Crystal record: Rh2Al2Si (P-3m1)

This crystal was derived from Co2Al2Si (P-3m1) by replacing Co by Rh.

We optimised the atoms and lattice with plane-wave r2SCAN in our DFT code, keeping the symmetry. For comparison we relaxed it with the hybrid HSE06 (our DFT code), PBEsol (our DFT code) and the machine-learned potential MACE-MPA-0.

Computing times, on virtual CPUs of a shared AMD EPYC server
Method | k-points | One run
r2SCAN (our DFT code) | 12×12×8 | 42 s on 1 CPU
r2SCAN (VASP) | 12×12×8 | not given
PBEsol (our DFT code) | 12×12×8 | 30 s on 1 CPU
SCAN (VASP) | 12×12×8 | not given
mBEEF (VASP) | 12×12×8 | not given
HSE06 (our DFT code) | 10×10×7 | 30 s on 4 CPUs
RPA@PBEsol (VASP) | n/a | not given
MACE-MPA-0 | n/a | under 1 s on 1 CPU
One run is the wall time to compute the 5-atom cell from scratch, at fixed geometry with those k-points, plus any analysis of its bands, orbitals and charges, which differs between methods. The RPA's time for a cell covers about twenty starts of its program, on the primitive cell and several k-meshes, which count as one run.

HSE06 tends to make a metal's bands too wide and its moments too large, so a GGA is often nearer to measurement. The density of states is a broadened average over interpolated bands, and can be 20% or more from the value at the Fermi level itself.

{"space_group": "P-3m1 (No. 164)", "abc_angstrom": [4.057, 4.057, 5.182], "angles": [90, 90, 120], "sites": [["Al", "2d", 0.6667, 0.3333, 0.3614], ["Si", "1a", 0, 0, 0], ["Rh", "2d", 0.3333, 0.6667, 0.1498]]}

Property | r2SCAN | HSE06 | PBEsol | MACE-MPA-0
Formation energy (eV/atom) | −0.846 | −0.981 | −0.821 | −0.801
Volume per atom (Å³) | 14.77 | 14.65 | 14.69 | 15.12
Bulk modulus (GPa) | 182 | 185 | 180 | 176
Density of states at E_F (states/eV per atom) | 0.37 | 0.31 | 0.39 | n/a
Shear modulus (GPa) | 78 | 78 | 76 | 73
Debye temperature from elasticity (K) | 473 | 472 | 465 | 459
Highest phonon at Γ (cm⁻¹) | n/a | 352 | 352 | 310

It has no band gap in r2SCAN. It has none in HSE06 either.

At 0 K, PBEsol finds no imaginary vibration at the zone centre. The RPA's numerical error is about 5 meV per atom in a crystal with a clear gap and 15 in one without (40 in a magnetic metal), or at times three times that, so it doesn't resolve smaller differences. In RPA@PBEsol (VASP), at the r2SCAN geometry and so with some strain energy, this crystal's formation energy from the elements is −0.772 eV/atom.